Computed properties of TlInTi2S6 (Pmm2)

This crystal was derived from TlGaTi2S6 (Pmm2; itself made from PbTiO3 by substitution) by replacing Ga by In.

How was it computed?
The geometry is from PBEsol (Quantum ESPRESSO, 50 Ry cutoff) under symmetry constraints. Single-point runs followed with the hybrid PBE0 (VASP). Values from the machine-learned potential PET-OMat-S follow a separate relaxation.

Computing times, on virtual CPUs of a shared server
Method | k-points | One run
PBEsol (Quantum ESPRESSO) | 6×3×5 | 2.5 min on 8 CPUs
r2SCAN (GPAW) | 6×3×5 | not given
PBE0 (VASP) | 3×2×3 | not given
PET-OMat-S | n/a | under 1 s on 1 CPU
One run is the wall time to compute the 10-atom cell from scratch, at fixed geometry with those k-points, plus any analysis of its bands, orbitals and charges, which differs between methods.

The PBE0 k-mesh misses a band edge, which was reached by a step of 0.44 eV along the PBEsol bands. Spin-orbit coupling is left out of the properties listed below, though the crystal holds Tl. The formation energy's elemental references include the S8 molecule.

Where are the atoms?
The crystal is orthorhombic (Pmm2). Its primitive cell in extended XYZ format, in Å:
10
Lattice="4.8004 0 0 0 9.6767 0 0 0 4.8606" pbc="T T T"
S 2.4 0 2.476
S 0 2.503 2.59
S 2.4 2.375 4.798
S 2.4 4.838 2.646
S 0 7.174 2.59
S 2.4 7.301 4.798
Ti 2.4 2.285 2.075
Ti 2.4 7.392 2.075
In 0 4.838 3.44
Tl 0 0 4.687

In has 4 S at 2.49 to 2.53 Å.

What does the calculation predict?
Property | Method and value
Band gap (eV) | PBEsol gives 0.09, PBE0 gives 1.47
Formation energy (eV/atom) | PBEsol gives −0.763, PET-OMat-S gives −0.746
Volume per atom (Å³) | PBEsol gives 22.58, PET-OMat-S gives 26.68
Bulk modulus (GPa) | PET-OMat-S gives 12

PBE in the program VASP has no result, as its relaxation didn't settle in 14 steps. Local-orbital PBE in the program CP2K has no result, as its relaxation didn't settle in 14 steps.

What is known of its stability?
At 0 K, PET-OMat-S finds it unstable, with imaginary vibration in a supercell of 40 atoms (down to 29i cm⁻¹).